In2Ga5P7 (R3m)

The starting structure is that of GaP (F-43m), with 2/7 of the Ga replaced by In in one ordered arrangement.

How was it computed?
We optimised the atoms and lattice with plane-wave PBE in VASP, keeping the symmetry. For comparison we relaxed it with the machine-learned potential PET-OMat-S.

Computing times, on virtual CPUs of a shared server
Method | k-points | One run
PBE (VASP) | 7×7×7 | 2.3 min on 8 CPUs
LAK (VASP) | 7×7×7 | 33 min on 12 CPUs
PET-OMat-S | n/a | under 1 s on 1 CPU
One run is the wall time to compute the 14-atom cell from scratch, at fixed geometry with those k-points, plus any analysis of its bands, orbitals and charges, which differs between methods.

The formation energy's elemental references include orthorhombic P.

Where are the atoms?
Trigonal, R3m (No. 160, hexagonal axes), with a = 3.982 Å, c = 68.529 Å
P 3a (0, 0, 0.0357), 3a (0, 0, 0.7483), 3a (0, 0, 0.4607), 3a (0, 0, 0.1794), 3a (0, 0, 0.8918), 3a (0, 0, 0.6104), 3a (0, 0, 0.3231)
Ga 3a (0, 0, 0.0009), 3a (0, 0, 0.7135), 3a (0, 0, 0.4261), 3a (0, 0, 0.8572), 3a (0, 0, 0.2883)
In 3a (0, 0, 0.1418), 3a (0, 0, 0.5729)

In has 4 P at 2.50 to 2.57 Å; Ga has 4 P at 2.37 to 2.42 Å.

What is known of its stability?
At 0 K, PET-OMat-S finds no imaginary vibration in a supercell of 56 atoms.

What does the calculation predict?
Property | Method and value
Formation energy (eV/atom) | PBE gives −0.339, PET-OMat-S gives −0.339
Bulk modulus (GPa) | PET-OMat-S gives 70